Relaxed structures: CsAgHfF6

Shear strain was applied to CsAgHfF6 between [1-100] and [11-20]. The strain is the decrease of the right angle between them, in hundredths of a radian. Indices refer to the conventional cell of the ordered crystal (P312). Only the atoms relaxed in the strained cells.

CsAgHfF6 (P312), relaxed in LDA (GPAW):
{"group": "P312", "cell": {"a": 5.978, "c": 5.766}, "sites": [["Ag", "1d", "1/3", "2/3", 0.5], ["Cs", "1a", 0, 0, 0], ["F", "6l", 0.4064, 0.0497, 0.6976], ["Hf", "1f", "2/3", "1/3", 0.5]]}

CsAgHfF6 (P312), relaxed in HSE12 (our DFT code):
{"group": "P312", "cell": {"a": 6.205, "c": 6.104}, "sites": [["Ag", "1d", "1/3", "2/3", 0.5], ["Cs", "1a", 0, 0, 0], ["F", "6l", 0.4104, 0.0582, 0.6862], ["Hf", "1f", "2/3", "1/3", 0.5]]}

CsAgHfF6 (P312), relaxed in vdW-DF-cx (SIESTA):
{"group": "P312", "cell": {"a": 6.219, "c": 5.797}, "sites": [["Ag", "1d", "1/3", "2/3", 0.5], ["Cs", "1a", 0, 0, 0], ["F", "6l", 0.4142, 0.0563, 0.6982], ["Hf", "1f", "2/3", "1/3", 0.5]]}

CsAgHfF6 (P312), +2.25% shear strain between [1-100] and [11-20], relaxed in HSE06 (our DFT code) (doubtful: two programs disagree under PBEsol):
9
Lattice="5.419 3.1691 0 -5.3491 3.0479 0 0 0 6.1185" pbc="T T T"
Cs 0 0.008 0
F 3.22 2.223 1.932
F 0.359 2.391 1.908
F 1.949 4.782 1.92
Ag -1.759 3.059 3.059
Hf 1.83 3.132 3.059
F 1.913 1.48 4.198
F 0.34 3.866 4.187
F 3.197 4.05 4.211

CsAgHfF6 (P312), +2.25% shear strain between [1-100] and [11-20], relaxed in PBEsol (our DFT code) (doubtful: two programs disagree under PBEsol):
9
Lattice="5.3164 3.109 0 -5.2478 2.9902 0 0 0 6.0705" pbc="T T T"
Cs 0 0.008 0
F 3.181 2.165 1.903
F 0.332 2.341 1.871
F 1.921 4.715 1.889
Ag -1.725 2.997 3.035
Hf 1.795 3.071 3.035
F 1.88 1.428 4.183
F 0.306 3.8 4.166
F 3.148 3.991 4.199

CsAgHfF6 (P312), +2.25% shear strain between [1-100] and [11-20], relaxed in r2SCAN (our DFT code) (doubtful: two programs disagree under PBEsol):
9
Lattice="5.3481 3.1276 0 -5.2791 3.008 0 0 0 6.0694" pbc="T T T"
Cs 0 0.006 0
F 3.197 2.178 1.914
F 0.342 2.365 1.868
F 1.944 4.734 1.89
Ag -1.736 3.012 3.035
Hf 1.806 3.09 3.035
F 1.891 1.444 4.178
F 0.308 3.816 4.157
F 3.15 4.017 4.203

CsAgHfF6 (P312), +2.25% shear strain between [1-100] and [11-20], relaxed in vdW-DF-cx (SIESTA):
9
Lattice="5.4209 3.1701 0 -5.3509 3.0489 0 0 0 5.7972" pbc="T T T"
Cs 0 0.002 0.004
F 0.361 2.435 1.713
F 2.004 4.777 1.749
F 3.219 2.2 1.781
Ag -1.759 3.048 2.906
Hf 1.83 3.131 2.897
F 1.924 1.483 4.044
F 0.316 3.846 4.014
F 3.157 4.075 4.081

CsAgHfF6 (P312), +4.5% shear strain between [1-100] and [11-20], relaxed in HSE06 (our DFT code) (doubtful: two programs disagree under PBEsol):
9
Lattice="5.454 3.2296 0 -5.3141 2.9873 0 0 0 6.1185" pbc="T T T"
Cs -0.001 0.016 0
F 3.261 2.248 1.94
F 0.401 2.41 1.9
F 1.999 4.804 1.92
Ag -1.723 3.01 3.059
Hf 1.864 3.155 3.059
F 1.935 1.503 4.199
F 0.367 3.885 4.178
F 3.223 4.078 4.218

CsAgHfF6 (P312), +4.5% shear strain between [1-100] and [11-20], relaxed in PBEsol (our DFT code) (doubtful: two programs disagree under PBEsol):
9
Lattice="5.3507 3.1685 0 -5.2135 2.9308 0 0 0 6.0705" pbc="T T T"
Cs -0.001 0.015 0
F 3.231 2.192 1.921
F 0.379 2.364 1.853
F 1.979 4.737 1.89
Ag -1.689 2.944 3.035
Hf 1.829 3.093 3.035
F 0.326 3.82 4.148
F 1.894 1.45 4.183
F 3.163 4.022 4.216

CsAgHfF6 (P312), +4.5% shear strain between [1-100] and [11-20], relaxed in r2SCAN (our DFT code) (doubtful: two programs disagree under PBEsol):
9
Lattice="5.3826 3.1874 0 -5.2446 2.9483 0 0 0 6.0694" pbc="T T T"
Cs -0.001 0.012 0
F 0.394 2.39 1.844
F 3.255 2.207 1.939
F 2.007 4.755 1.889
Ag -1.698 2.956 3.035
Hf 1.84 3.112 3.035
F 0.325 3.838 4.133
F 1.899 1.464 4.175
F 3.158 4.049 4.227

CsAgHfF6 (P312), +4.5% shear strain between [1-100] and [11-20], relaxed in vdW-DF-cx (SIESTA):
9
Lattice="5.4558 3.2307 0 -5.3159 2.9884 0 0 0 5.7972" pbc="T T T"
F 0.416 2.453 1.692
F 3.283 2.237 1.808
F 2.058 4.801 1.755
Ag -1.719 2.993 2.896
Hf 1.865 3.152 2.899
F 1.938 1.501 4.041
F 0.33 3.86 3.994
F 3.162 4.112 4.105
Cs -0.001 0.009 5.795

CsAgHfF6 (P312), +6.75% shear strain between [1-100] and [11-20], relaxed in HSE06 (our DFT code) (doubtful: two programs disagree under PBEsol):
9
Lattice="5.489 3.2902 0 -5.2791 2.9268 0 0 0 6.1185" pbc="T T T"
F 3.303 2.274 1.949
F 0.443 2.428 1.893
F 2.049 4.826 1.919
Ag -1.686 2.962 3.059
Hf 1.899 3.178 3.06
F 1.958 1.526 4.2
F 0.395 3.904 4.169
F 3.249 4.108 4.226
Cs -0.003 0.025 6.118

CsAgHfF6 (P312), +6.75% shear strain between [1-100] and [11-20], relaxed in PBEsol (our DFT code) (doubtful: two programs disagree under PBEsol):
9
Lattice="5.385 3.2279 0 -5.1792 2.8713 0 0 0 6.0705" pbc="T T T"
F 0.423 2.385 1.841
F 3.275 2.216 1.934
F 2.034 4.759 1.891
Ag -1.65 2.892 3.035
Hf 1.863 3.114 3.035
F 0.349 3.839 4.135
F 1.912 1.472 4.184
F 3.183 4.053 4.228
Cs -0.001 0.024 6.07

CsAgHfF6 (P312), +6.75% shear strain between [1-100] and [11-20], relaxed in r2SCAN (our DFT code) (doubtful: two programs disagree under PBEsol):
9
Lattice="5.4171 3.2471 0 -5.2101 2.8885 0 0 0 6.0694" pbc="T T T"
Cs -0.002 0.02 0
F 0.442 2.414 1.826
F 2.067 4.777 1.89
F 3.305 2.233 1.959
Ag -1.658 2.902 3.036
Hf 1.874 3.134 3.035
F 0.344 3.857 4.115
F 1.912 1.484 4.173
F 3.171 4.081 4.245

CsAgHfF6 (P312), +6.75% shear strain between [1-100] and [11-20], relaxed in LDA (GPAW):
9
Lattice="5.2777 3.1636 0 -5.076 2.8141 0 0 0 5.7679" pbc="T T T"
Cs -0.004 0.015 0.004
F 0.423 2.37 1.649
F 2.06 4.67 1.741
F 3.271 2.159 1.852
Ag -1.608 2.806 2.893
Hf 1.826 3.049 2.882
F 0.292 3.772 3.929
F 1.84 1.412 4.004
F 3.062 4.007 4.118

CsAgHfF6 (P312), +6.75% shear strain between [1-100] and [11-20], relaxed in HSE12 (our DFT code):
9
Lattice="5.4786 3.284 0 -5.2692 2.9212 0 0 0 6.1049" pbc="T T T"
F 3.298 2.269 1.945
F 0.441 2.423 1.889
F 2.045 4.818 1.915
Ag -1.682 2.956 3.052
Hf 1.896 3.172 3.053
F 1.954 1.522 4.19
F 0.393 3.898 4.16
F 3.243 4.101 4.216
Cs -0.003 0.025 6.104

CsAgHfF6 (P312), +6.75% shear strain between [1-100] and [11-20], relaxed in vdW-DF-cx (SIESTA):
9
Lattice="5.4908 3.2913 0 -5.2809 2.9278 0 0 0 5.7972" pbc="T T T"
Cs -0.004 0.014 0.01
F 0.463 2.488 1.666
F 3.33 2.252 1.829
F 2.136 4.821 1.752
Ag -1.678 2.937 2.917
Hf 1.9 3.174 2.894
F 1.932 1.523 4.036
F 0.352 3.897 3.962
F 3.179 4.134 4.122
